Computed properties of CrV3O6 (R3m)

CrV3O6 was built from TiV3O6 (R3; itself made from V2O3 by substitution) by replacing Ti by Cr.

Quantum ESPRESSO relaxed the cell in PBE, with GBRV 1.5 ultrasoft PBE pseudopotentials, cutoffs of 45 Ry for the orbitals and 360 Ry for the density, and Gaussian smearing of 0.1 eV.

Computing times, on virtual CPUs of a shared server
Method | k-points | One run
PBE (Quantum ESPRESSO) | 6×6×6 | 2.2 min on 8 CPUs
One run is the wall time to compute the 10-atom cell from scratch, at fixed geometry with those k-points, plus any analysis of its bands, orbitals and charges, which differs between methods.

A machine-learned potential finds that this structure, once disturbed, distorts and gains at least 127 meV per atom. The density of states is a broadened average over interpolated bands, and can be 20% or more from the value at the Fermi level itself. The properties listed below are for a state with no moment on Cr.

The crystal is trigonal (R3m). Its primitive cell in fractional coordinates:
a, b, c = 6.915, 6.915, 6.915 Å; α, β, γ = 51.58°, 51.58°, 51.58°
O 0.7621 0.2519 0.2519
O 0.7462 0.2394 0.7462
O 0.7462 0.7462 0.2394
O 0.2394 0.7462 0.7462
O 0.2519 0.7621 0.2519
O 0.2519 0.2519 0.7621
Cr 0.5593 0.5593 0.5593
V 0.9269 0.9269 0.9269
V 0.4453 0.4453 0.4453
V 0.0708 0.0708 0.0708

Property | PBE
Formation energy (eV/atom) | −1.912
Volume per atom (Å³) | 18.75
Density of states at E_F (states/eV per atom) | 0.45

It has no band gap in PBE, and the states at the Fermi level are mainly V d and Cr d. The machine-learned potential CHGNet 0.3.0 has no result, as it relaxes the crystal to another structure.